Computed properties of HgPbZn2S3Se (Cm)

HgPbZn2S3Se was built from Hg2Zn2S3Se (Cm; itself made from ZnS by substitution) by replacing 50% of the Hg by Cd in an ordered pattern, then replacing Cd by Pb.

Method
The geometry is from HSE06 (our DFT code, 420 eV cutoff) under symmetry constraints. Values from r2SCAN (our DFT code) and the machine-learned potential PET-OMat-S follow a separate relaxation.

Computing times, on virtual CPUs of a shared AMD EPYC server
Method | k-points | One run
HSE06 (our DFT code) | 7×4×7 | 65 s on 6 CPUs
HSE06 (VASP) | 4×3×4 | not given
r2SCAN (our DFT code) | 7×4×7 | 2.3 min on 1 CPU
TASK (VASP) | 7×4×7 | not given
r2SCAN+rVV10 (our DFT code) | 7×4×7 | 61 s on 1 CPU
RS-DDH (our DFT code) | 4×2×4 | 71 s on 1 CPU
PET-OMat-S | n/a | under 1 s on 1 CPU
One run is the wall time to compute the 8-atom cell from scratch, at fixed geometry with those k-points, plus any analysis of its bands, orbitals and charges, which differs between methods. One run of RS-DDH (our DFT code) leaves out the run for its permittivity. Semilocal runs correct the energies, forces and stresses of HSE06 (VASP) for a coarse k-mesh, and a single run's time leaves them out.

An atom moved by 0.8 Å as the cell relaxed, so its bonds may not be those that it was built with. Spin-orbit coupling is left out of the properties listed below, though the crystal holds Hg and Pb. The formation energy's elemental references include the S8 molecule.

Structure
The crystal is monoclinic (Cm). Its primitive cell in POSCAR format:
HgPbZn2S3Se
1.0
0 4.0338 0
-3.8722 0 7.1982
3.7916 -2.0169 6.5585
S Zn Se Pb Hg
3 2 1 1 1
Direct
0.6743 0.9671 0.3487
0.4588 0.8378 0.9175
0.9309 0.4763 0.8618
0.0144 0.6566 0.0287
0.7393 0.6317 0.4786
0.2055 0.4976 0.4109
0.4503 0.2334 0.9006
0.2766 0.9494 0.5531

Hg has 3 S at 2.41 to 2.50 Å; Pb has 4 S at 2.74 to 3.17 and 1 Se at 3.16 Å.

Stability
At 0 K, PBEsol in our DFT code finds it unstable against strain.

Properties
Property | HSE06 | r2SCAN | PET-OMat-S
Band gap (eV) | 2.03 | 1.44 | n/a
Formation energy (eV/atom) | −0.582 | −0.597 | −0.476
Volume per atom (Å³) | 26.57 | 26.08 | 27.04
Harmonic-mean electron mass (m_e) | 0.301 | 0.298 | n/a
Harmonic-mean hole mass (m_e) | 0.50 | 0.52 | n/a
Highest TO phonon at Γ (cm⁻¹) | n/a | n/a | 298

In HSE06 the gap is indirect.